Relaxed structures: HfRhGe

In HfRhGe, every Ge atom was replaced by Sn or Pb. Each began in the structure of HfRhGe, and the atoms and the lattice relaxed within its symmetry.

HfRhGe (Pnma), relaxed in r2SCAN:
{"group": "Pnma", "cell": {"a": 6.547, "b": 3.965, "c": 7.557}, "sites": [["Ge", "4c", 0.2364, 0.75, 0.6152], ["Hf", "4c", 0.0241, 0.25, 0.8084], ["Rh", "4c", 0.1464, 0.25, 0.4325]]}

HfRhGe (Pnma), relaxed in PBEsol:
{"group": "Pnma", "cell": {"a": 6.499, "b": 3.951, "c": 7.515}, "sites": [["Ge", "4c", 0.2367, 0.75, 0.6162], ["Hf", "4c", 0.024, 0.25, 0.809], ["Rh", "4c", 0.1466, 0.25, 0.4338]]}

HfRhGe (Pnma), relaxed in r2SCAN+rVV10:
{"group": "Pnma", "cell": {"a": 6.523, "b": 3.954, "c": 7.535}, "sites": [["Ge", "4c", 0.2366, 0.75, 0.6156], ["Hf", "4c", 0.0241, 0.25, 0.8087], ["Rh", "4c", 0.1466, 0.25, 0.4328]]}

HfRhGe (Pnma), relaxed in HSE06:
{"group": "Pnma", "cell": {"a": 6.561, "b": 3.964, "c": 7.526}, "sites": [["Ge", "4c", 0.2357, 0.75, 0.6136], ["Hf", "4c", 0.0225, 0.25, 0.8067], ["Rh", "4c", 0.1446, 0.25, 0.4318]]}

HfRhGe (Pnma), relaxed in HISS:
{"group": "Pnma", "cell": {"a": 6.536, "b": 3.953, "c": 7.499}, "sites": [["Ge", "4c", 0.2356, 0.75, 0.6136], ["Hf", "4c", 0.0224, 0.25, 0.8066], ["Rh", "4c", 0.1445, 0.25, 0.4319]]}

HfRhSn (Pnma), relaxed in PBEsol:
{"group": "Pnma", "cell": {"a": 6.747, "b": 4.236, "c": 7.86}, "sites": [["Hf", "4c", 0.0196, 0.25, 0.7719], ["Rh", "4c", 0.1309, 0.25, 0.4234], ["Sn", "4c", 0.2378, 0.25, 0.0948]]}

HfRhSn (Pnma), relaxed in r2SCAN+rVV10:
{"group": "Pnma", "cell": {"a": 6.803, "b": 4.243, "c": 7.861}, "sites": [["Hf", "4c", 0.0188, 0.25, 0.7725], ["Rh", "4c", 0.1295, 0.25, 0.4224], ["Sn", "4c", 0.2396, 0.25, 0.0944]]}

HfRhSn (Pnma), relaxed in HSE06:
{"group": "Pnma", "cell": {"a": 6.868, "b": 4.243, "c": 7.844}, "sites": [["Hf", "4c", 0.017, 0.25, 0.7734], ["Rh", "4c", 0.1277, 0.25, 0.4232], ["Sn", "4c", 0.2421, 0.25, 0.095]]}

HfRhSn (Pnma), relaxed in HISS:
{"group": "Pnma", "cell": {"a": 6.85, "b": 4.228, "c": 7.81}, "sites": [["Hf", "4c", 0.0169, 0.25, 0.7744], ["Rh", "4c", 0.1279, 0.25, 0.4235], ["Sn", "4c", 0.2432, 0.25, 0.0955]]}

HfRhPb (Pnma), relaxed in PBEsol:
{"group": "Pnma", "cell": {"a": 6.81, "b": 4.24, "c": 8.178}, "sites": [["Hf", "4c", 0.0324, 0.25, 0.7514], ["Pb", "4c", 0.2078, 0.25, 0.0849], ["Rh", "4c", 0.1168, 0.25, 0.419]]}

HfRhPb (Pnma), relaxed in r2SCAN+rVV10:
{"group": "Pnma", "cell": {"a": 6.876, "b": 4.246, "c": 8.169}, "sites": [["Hf", "4c", 0.0315, 0.25, 0.7524], ["Pb", "4c", 0.2105, 0.25, 0.0846], ["Rh", "4c", 0.1151, 0.25, 0.4178]]}

HfRhPb (Pnma), relaxed in HSE06:
{"group": "Pnma", "cell": {"a": 6.941, "b": 4.256, "c": 8.144}, "sites": [["Hf", "4c", 0.0281, 0.25, 0.7529], ["Pb", "4c", 0.214, 0.25, 0.0853], ["Rh", "4c", 0.1143, 0.25, 0.4191]]}

HfRhPb (Pnma), relaxed in HISS:
{"group": "Pnma", "cell": {"a": 6.93, "b": 4.242, "c": 8.104}, "sites": [["Hf", "4c", 0.0277, 0.25, 0.7541], ["Pb", "4c", 0.2157, 0.25, 0.0859], ["Rh", "4c", 0.1147, 0.25, 0.4193]]}

HfRhPb (Pnma), held on the lattice of HfRhGe, relaxed in r2SCAN:
{"group": "Pnma", "cell": {"a": 6.547, "b": 3.966, "c": 7.555}, "sites": [["Hf", "4c", 0.0359, 0.25, 0.7675], ["Pb", "4c", 0.214, 0.25, 0.0921], ["Rh", "4c", 0.1246, 0.25, 0.4236]]}

HfRhPb (Pnma), held on the lattice of HfRhGe, relaxed in PBEsol:
{"group": "Pnma", "cell": {"a": 6.499, "b": 3.951, "c": 7.515}, "sites": [["Hf", "4c", 0.0365, 0.25, 0.7678], ["Pb", "4c", 0.2128, 0.25, 0.0928], ["Rh", "4c", 0.1255, 0.25, 0.4247]]}

HfRhPb (Pnma), held on the lattice of HfRhGe, relaxed in r2SCAN+rVV10:
{"group": "Pnma", "cell": {"a": 6.523, "b": 3.954, "c": 7.534}, "sites": [["Hf", "4c", 0.0362, 0.25, 0.768], ["Pb", "4c", 0.2139, 0.25, 0.0925], ["Rh", "4c", 0.125, 0.25, 0.4239]]}

HfRhPb (Pnma), held on the lattice of HfRhGe, relaxed in HSE06:
{"group": "Pnma", "cell": {"a": 6.558, "b": 3.968, "c": 7.523}, "sites": [["Hf", "4c", 0.0331, 0.25, 0.7692], ["Pb", "4c", 0.2178, 0.25, 0.0931], ["Rh", "4c", 0.125, 0.25, 0.4245]]}

HfRhPb (Pnma), held on the lattice of HfRhGe, relaxed in HISS:
{"group": "Pnma", "cell": {"a": 6.538, "b": 3.952, "c": 7.498}, "sites": [["Hf", "4c", 0.033, 0.25, 0.7699], ["Pb", "4c", 0.2188, 0.25, 0.0934], ["Rh", "4c", 0.1252, 0.25, 0.4245]]}
